Computed properties of Mg2Zn3S4Se (Cm)

The starting structure is that of ZnS (F-43m), with 2/5 of the Zn replaced by Mg and 1/5 of the S replaced by Se in one ordered arrangement.

How was it computed?
Structure relaxed by HSE06 in our DFT code. Also run on that structure: r2SCAN+D3(BJ)-ATM+SOC (our DFT code). Relaxed separately: r2SCAN (our DFT code).

Computing times, on virtual CPUs of a shared AMD EPYC server
Method | k-points | One run
HSE06 (our DFT code) | 6×5×6 | 2.4 min on 6 CPUs
HSE06 (VASP) | 4×3×4 | not given
r2SCAN (our DFT code) | 6×5×6 | 2.4 min on 1 CPU
OFR2 (VASP) | 6×5×6 | not given
r2SCAN+D3(BJ)-ATM+SOC (our DFT code) | 6×5×6 | 2.5 min on 2 CPUs
HISS+SOC (our DFT code) | 4×3×4 | 6.7 min on 6 CPUs
One run is the wall time to compute the 10-atom cell from scratch, at fixed geometry with those k-points, plus any analysis of its bands, orbitals and charges, which differs between methods. Semilocal runs correct the energies, forces and stresses of HSE06 (VASP) and HISS+SOC (our DFT code) for a coarse k-mesh, and a single run's time leaves them out.

The formation energy's elemental references include the S8 molecule.

Where are the atoms?
The crystal is monoclinic, Cm (No. 8), with a = 20.507 Å, b = 3.941 Å, c = 5.571 Å, β = 105.8°. Its sites are Mg 2a (0.2023, 0, 0.210), 2a (0.8022, 0, 0.809); S 2a (0.3049, 0, 0.068), 2a (0.9017, 0, 0.643), 2a (0.4978, 0, 0.239), 2a (0.6988, 0, 0.462); Zn 2a (0.9958, 0, 0.997), 2a (0.5964, 0, 0.577), 2a (0.4036, 0, 0.406); Se 2a (0.0966, 0, 0.839).

What does the calculation predict?
Band gap (eV): HSE06 gives 3.21, r2SCAN gives 2.74, r2SCAN+D3(BJ)-ATM+SOC gives 2.67
Formation energy (eV/atom): HSE06 gives −1.179, r2SCAN gives −1.219
Volume per atom (Å³): HSE06 gives 21.67, r2SCAN gives 21.41
Harmonic-mean electron mass (m_e): r2SCAN gives 0.215, r2SCAN+D3(BJ)-ATM+SOC gives 0.215

In HSE06 the gap is nearly direct; the valence edge is mainly Se p and S p; the conduction edge is mainly S s and Zn s.

What is known of its stability?
At 0 K, PBEsol in our DFT code finds no imaginary vibration at the zone centre.